Relaxed structures: Cd2Ge2N3Cl3

In Cd2Ge2N3Cl3, every Cd atom was replaced by Mg, Zn or Hg. Each began in the structure of Cd2Ge2N3Cl3, and the atoms and the lattice relaxed within its symmetry.

Zn2Ge2N3Cl3 (R3), relaxed in PBEsol (VASP):
{"group": "R3", "cell": {"a": 5.43, "c": 17.013}, "sites": [["Cl", "9b", 0.0059, 0.35, 0.9216], ["Ge", "3a", 0, 0, 0.069], ["Ge", "3a", 0, 0, 0.6825], ["N", "9b", 0.021, 0.7106, 0.7456], ["Zn", "3a", 0, 0, 0.4108], ["Zn", "3a", 0, 0, 0.8359]]}

Hg2Ge2N3Cl3 (R3), unstable to distortion according to a learned potential, relaxed in PBEsol (VASP):
{"group": "R3", "cell": {"a": 5.635, "c": 18.589}, "sites": [["Cl", "9b", 0.0028, 0.3574, 0.9309], ["Ge", "3a", 0, 0, 0.0566], ["Ge", "3a", 0, 0, 0.6844], ["Hg", "3a", 0, 0, 0.4078], ["Hg", "3a", 0, 0, 0.8395], ["N", "9b", 0.0174, 0.6162, 0.4063]]}

Mg2Ge2N3Cl3 (R3), held on the lattice of Cd2Ge2N3Cl3, relaxed in r2SCAN (VASP):
{"group": "R3", "cell": {"a": 5.657, "c": 18.126}, "sites": [["Cl", "9b", 0.0147, 0.3356, 0.406], ["Ge", "3a", 0, 0, 0.3054], ["Ge", "3a", 0, 0, 0.9295], ["Mg", "3a", 0, 0, 0.1569], ["Mg", "3a", 0, 0, 0.6226], ["N", "9b", 0.0495, 0.6991, 0.9225]]}

Mg2Ge2N3Cl3 (R3), held on the lattice of Cd2Ge2N3Cl3, relaxed in PBEsol (VASP):
{"group": "R3", "cell": {"a": 5.625, "c": 18.057}, "sites": [["Cl", "9b", 0.015, 0.337, 0.405], ["Ge", "3a", 0, 0, 0.3081], ["Ge", "3a", 0, 0, 0.9306], ["Mg", "3a", 0, 0, 0.1599], ["Mg", "3a", 0, 0, 0.62], ["N", "9b", 0.0507, 0.6989, 0.9221]]}
